Relaxed structures: CuGaSi

Biaxial strain was applied to CuGaSi in the (001) plane. Positive strain is tensile. Indices refer to the conventional cell of the ordered crystal (P4/nmm). The atoms and the rest of the lattice relaxed, so that the only stress is the imposed one.

CuGaSi (P4/nmm), -1.5% biaxial strain in the (001) plane, relaxed in PBE (VASP):
{"group": "P4/nmm", "origin": 2, "cell": {"a": 4.157, "c": 5.618}, "sites": [["Cu", "2b", 0.25, 0.75, 0.5], ["Ga", "2a", 0.25, 0.75, 0], ["Si", "2c", 0.25, 0.25, 0.2744]]}

CuGaSi (P4/nmm), -3% biaxial strain in the (001) plane, relaxed in PBE (VASP):
{"group": "P4/nmm", "origin": 2, "cell": {"a": 4.094, "c": 5.741}, "sites": [["Cu", "2b", 0.25, 0.75, 0.5], ["Ga", "2a", 0.25, 0.75, 0], ["Si", "2c", 0.25, 0.25, 0.2732]]}

CuGaSi (P4/nmm), -4.5% biaxial strain in the (001) plane, relaxed in PBE (VASP):
{"group": "P4/nmm", "origin": 2, "cell": {"a": 4.03, "c": 5.886}, "sites": [["Cu", "2b", 0.25, 0.75, 0.5], ["Ga", "2a", 0.25, 0.75, 0], ["Si", "2c", 0.25, 0.25, 0.2728]]}

CuGaSi (P4/nmm), -4.5% biaxial strain in the (001) plane, other dimensions held, relaxed in PBE (VASP):
{"group": "P4/nmm", "origin": 2, "cell": {"a": 4.03, "c": 5.488}, "sites": [["Cu", "2b", 0.25, 0.75, 0.5], ["Ga", "2a", 0.25, 0.75, 0], ["Si", "2c", 0.25, 0.25, 0.2726]]}
